Mn2CoAuGe2 (P-6m2)

This crystal was derived from Mn2CoNiGe2 (P-6m2; itself made from MnNiGe by substitution) by replacing Ni by Au.

The geometry is from PBEsol (GPAW, 650 eV cutoff) under symmetry constraints. Single-point runs followed with r2SCAN (VASP). Values from the machine-learned potential MACE-MPA-0 follow a separate relaxation.

Computing times, on virtual CPUs of a shared server
Method | k-points | One run
PBEsol (GPAW) | 10×10×7 | 91 s on 6 CPUs
r2SCAN (VASP) | 10×10×7 | not given
MACE-MPA-0 | n/a | under 1 s on 1 CPU
One run is the wall time to compute the 6-atom cell from scratch, at fixed geometry with those k-points, plus any analysis of its bands, orbitals and charges, which differs between methods.

A machine-learned potential finds that this structure, once disturbed, distorts and gains at least 50 meV per atom. The density of states is a broadened average over interpolated bands, and can be 20% or more from the value at the Fermi level itself. The formation energy's elemental references include antiferromagnetic fcc Mn. Bulk Mn2CoAuGe2 was computed with parallel spins. At its relaxed geometry under PBEsol, one antiparallel start ends about 20 meV per magnetic atom lower, so the moment, gap and stability given are not the ground state's.

The crystal is hexagonal (P-6m2). Its primitive cell in extended XYZ format, in Å:
6
Lattice="4.2107 0 0 -2.1054 3.6466 0 0 0 5.3884" pbc="T T T"
Mn 2.105 1.216 1.253
Mn 2.105 1.216 4.136
Co 0 2.431 0
Au 0 0 2.694
Ge 0 2.431 2.694
Ge 0 0 0

Formation energy (eV/atom): PBEsol gives 0.067, MACE-MPA-0 gives −0.003
Spin moment per atom (μB): PBEsol gives 1.06, r2SCAN gives 1.41
Volume per atom (Å³): PBEsol gives 13.79, MACE-MPA-0 gives 14.85
Bulk modulus (GPa): MACE-MPA-0 gives 119
Density of states at E_F (states/eV per atom): PBEsol gives 0.81, r2SCAN gives 0.53

It has no band gap in PBEsol, and the states at the Fermi level are mainly Mn d and Co d.

At 0 K, MACE-MPA-0 finds it unstable, with imaginary vibration at the zone centre (down to 97i cm⁻¹). In PBEsol it is unstable against its elements.